Relaxed structures: GdGa3B3

In GdGa3B3, every Gd atom was replaced by Sc, Y or Ce. Each began in the structure of GdGa3B3, and the atoms and the lattice relaxed within its symmetry.

ScGa3B3 (R3m), held on the lattice of GdGa3B3, relaxed in PBEsol (VASP):
{"group": "R3m", "cell": {"a": 7.531, "c": 7.224}, "sites": [["B", "9b", 0.1508, 0.0754, 0.6322], ["Ga", "9b", 0.1052, 0.5526, 0.0547], ["Sc", "3a", 0, 0, 0.9395]]}
